Relaxed structures: HfSnS2Se2

One point defect at a time was put into a sheet of HfSnS2Se2: Sn-on-S antisite; Hf vacancy. The perfect cell has 36 atoms. Its lattice was held, and the atoms relaxed.

A sheet of HfSnS2Se2, relaxed in PBEsol (VASP):
36
Lattice="10.9974 6.5055 0 -10.9974 6.5055 0 0 0 16.2213" pbc="T T F"
Se -9.164 7.581 6.498
Se -5.499 7.581 6.498
Se -1.833 7.581 6.498
Se 1.833 7.581 6.498
Se 5.499 7.581 6.498
Se 9.164 7.581 6.498
S -3.666 4.275 6.695
S 0 4.275 6.695
S 3.666 4.275 6.695
S -3.666 10.78 6.695
S 0 10.78 6.695
S 3.666 10.78 6.695
Sn 0 0 8.111
Hf -5.499 3.253 8.111
Hf -1.833 3.253 8.111
Hf 1.833 3.253 8.111
Hf 5.499 3.253 8.111
Sn -7.332 6.505 8.111
Sn -3.666 6.505 8.111
Sn 0 6.505 8.111
Sn 3.666 6.505 8.111
Sn 7.332 6.505 8.111
Hf -1.833 9.758 8.111
Hf 1.833 9.758 8.111
S -3.666 2.231 9.526
S 0 2.231 9.526
S 3.666 2.231 9.526
S -3.666 8.736 9.526
S 0 8.736 9.526
S 3.666 8.736 9.526
Se -9.164 5.43 9.724
Se -5.499 5.43 9.724
Se -1.833 5.43 9.724
Se 1.833 5.43 9.724
Se 5.499 5.43 9.724
Se 9.164 5.43 9.724

A neutral Sn-on-S antisite in a sheet of HfSnS2Se2, 36-atom cell, relaxed in PBEsol (VASP):
36
Lattice="10.9974 6.5055 0 -10.9974 6.5055 0 0 0 16.2213" pbc="T T F"
Sn 0 3.268 5.568
Se -1.87 1.496 6.451
Se 1.87 1.496 6.451
Se -1.803 7.579 6.484
Se 1.803 7.579 6.484
Se -5.547 7.66 6.567
Se 5.547 7.66 6.567
S 0 10.793 6.613
S -3.624 10.852 6.714
S 3.624 10.852 6.714
S -3.634 4.287 6.822
S 3.634 4.287 6.822
Sn 0 5.824 7.552
Sn 0 0.059 7.915
Sn -3.641 6.547 8.133
Sn 3.641 6.547 8.133
Hf -1.728 9.729 8.134
Hf 1.728 9.729 8.134
Hf -5.342 9.818 8.128
Hf 5.342 9.818 8.128
Sn -7.242 6.468 8.281
Sn 7.242 6.468 8.281
Hf -2.127 3.229 8.5
Hf 2.127 3.229 8.5
S 0 2.355 9.433
S -3.608 8.759 9.556
S 0 8.848 9.571
S 3.608 8.759 9.556
Se -9.257 5.479 9.652
Se -1.699 5.506 9.68
Se 1.699 5.506 9.68
Se 9.257 5.479 9.652
S -7.129 8.728 9.735
S 7.129 8.728 9.735
Se -5.444 5.388 9.828
Se 5.444 5.388 9.828

A neutral Hf vacancy in a sheet of HfSnS2Se2, 36-atom cell, relaxed in PBEsol (VASP):
35
Lattice="10.9974 6.5055 0 -10.9974 6.5055 0 0 0 16.2213" pbc="T T F"
Se -9.164 7.438 6.022
Se -5.325 7.666 6.378
Se 8.99 7.666 6.378
S -3.803 4.275 6.629
S 0.038 10.673 6.584
S 3.628 10.673 6.584
S -3.529 10.78 6.629
Se -1.653 7.422 6.679
Se 5.319 7.422 6.679
Se 1.833 7.391 6.759
S 0.137 3.867 7.281
S 3.528 3.867 7.281
Sn 0.059 0.114 7.711
Sn -7.39 6.62 7.711
Hf -2.177 3.253 8.111
Sn -3.666 6.505 8.111
Sn 7.332 6.505 8.111
Hf -5.154 9.758 8.111
Hf -1.671 9.758 8.111
Hf 1.833 9.758 8.111
Hf 5.336 9.758 8.111
Sn 0.059 6.391 8.51
Sn 3.607 6.391 8.51
S 0.137 2.638 8.941
S 3.528 2.638 8.941
Se -9.164 5.62 9.462
Se -5.679 5.589 9.543
Se 9.344 5.589 9.543
S -3.529 8.736 9.592
S 7.195 8.736 9.592
S 0.038 8.843 9.638
S 3.628 8.843 9.638
Se -2.007 5.345 9.844
Se 5.673 5.345 9.844
Se 1.833 5.573 10.2
